Relaxed structures: In6AlAs2Sb5

In In6AlAs2Sb5, every Sb atom was replaced by P or Bi. Each began in the structure of In6AlAs2Sb5, and the atoms and the lattice relaxed within its symmetry.

In6AlAs2Sb5 (Cm), relaxed in PBEsol (GPAW):
{"group": "Cm", "cell": {"a": 14.76, "b": 4.478, "c": 13.43, "beta": 95.76}, "sites": [["Al", "2a", 0.0066, 0, 0.9874], ["As", "2a", 0.1726, 0, 0.9616], ["As", "2a", 0.3951, 0.5, 0.8354], ["In", "2a", 0.0688, 0.5, 0.2737], ["In", "2a", 0.1381, 0, 0.5746], ["In", "2a", 0.2199, 0.5, 0.8699], ["In", "2a", 0.2842, 0, 0.1288], ["In", "2a", 0.356, 0.5, 0.4315], ["In", "2a", 0.4243, 0, 0.734], ["Sb", "2a", 0.0359, 0, 0.3882], ["Sb", "2a", 0.1058, 0.5, 0.6893], ["Sb", "2a", 0.253, 0.5, 0.2445], ["Sb", "2a", 0.322, 0, 0.5457], ["Sb", "2a", 0.4677, 0, 0.0853]]}

In6AlAs2P5 (Cm), relaxed in PBEsol (GPAW):
{"group": "Cm", "cell": {"a": 13.773, "b": 4.149, "c": 12.438, "beta": 95.69}, "sites": [["Al", "2a", 0.4956, 0.5, 0.0066], ["As", "2a", 0.1671, 0, 0.9693], ["As", "2a", 0.3946, 0.5, 0.8322], ["In", "2a", 0.0724, 0.5, 0.2802], ["In", "2a", 0.1444, 0, 0.567], ["In", "2a", 0.2076, 0.5, 0.8554], ["In", "2a", 0.2893, 0, 0.1449], ["In", "2a", 0.3601, 0.5, 0.4297], ["In", "2a", 0.431, 0, 0.7155], ["P", "2a", 0.0372, 0, 0.3882], ["P", "2a", 0.1075, 0.5, 0.6733], ["P", "2a", 0.2529, 0.5, 0.2516], ["P", "2a", 0.3242, 0, 0.5369], ["P", "2a", 0.4661, 0, 0.0991]]}

In6AlAs2Bi5 (Cm), relaxed in PBEsol (GPAW):
{"group": "Cm", "cell": {"a": 15.036, "b": 4.578, "c": 13.78, "beta": 95.78}, "sites": [["Al", "2a", 0.0096, 0, 0.9823], ["As", "2a", 0.1736, 0, 0.9588], ["As", "2a", 0.3952, 0.5, 0.8375], ["Bi", "2a", 0.0365, 0, 0.3874], ["Bi", "2a", 0.105, 0.5, 0.6938], ["Bi", "2a", 0.2543, 0.5, 0.243], ["Bi", "2a", 0.3217, 0, 0.5491], ["Bi", "2a", 0.4678, 0, 0.0805], ["In", "2a", 0.0681, 0.5, 0.2702], ["In", "2a", 0.1358, 0, 0.5768], ["In", "2a", 0.2229, 0.5, 0.8736], ["In", "2a", 0.2818, 0, 0.1235], ["In", "2a", 0.3557, 0.5, 0.4329], ["In", "2a", 0.422, 0, 0.7404]]}

In6AlAs2Bi5 (Cm), held on the lattice of In6AlAs2Sb5, relaxed in r2SCAN (VASP):
{"group": "Cm", "cell": {"a": 14.861, "b": 4.515, "c": 13.533, "beta": 95.74}, "sites": [["Al", "2a", 0.0102, 0, 0.982], ["As", "2a", 0.1729, 0, 0.9587], ["As", "2a", 0.3953, 0.5, 0.8383], ["Bi", "2a", 0.0364, 0, 0.3863], ["Bi", "2a", 0.1045, 0.5, 0.6945], ["Bi", "2a", 0.2551, 0.5, 0.2435], ["Bi", "2a", 0.3209, 0, 0.55], ["Bi", "2a", 0.4681, 0, 0.0787], ["In", "2a", 0.0683, 0.5, 0.2687], ["In", "2a", 0.1345, 0, 0.5765], ["In", "2a", 0.2234, 0.5, 0.8742], ["In", "2a", 0.2827, 0, 0.1235], ["In", "2a", 0.3562, 0.5, 0.434], ["In", "2a", 0.4215, 0, 0.7409]]}

In6AlAs2Bi5 (Cm), held on the lattice of In6AlAs2Sb5, relaxed in PBEsol (GPAW):
{"group": "Cm", "cell": {"a": 14.762, "b": 4.482, "c": 13.422, "beta": 95.73}, "sites": [["Al", "2a", 0.0107, 0, 0.982], ["As", "2a", 0.1739, 0, 0.9583], ["As", "2a", 0.3953, 0.5, 0.8375], ["Bi", "2a", 0.0364, 0, 0.3861], ["Bi", "2a", 0.1045, 0.5, 0.695], ["Bi", "2a", 0.2551, 0.5, 0.2442], ["Bi", "2a", 0.3204, 0, 0.5501], ["Bi", "2a", 0.4673, 0, 0.0786], ["In", "2a", 0.0681, 0.5, 0.2683], ["In", "2a", 0.134, 0, 0.5765], ["In", "2a", 0.2242, 0.5, 0.8744], ["In", "2a", 0.2824, 0, 0.124], ["In", "2a", 0.3564, 0.5, 0.4344], ["In", "2a", 0.4214, 0, 0.7406]]}
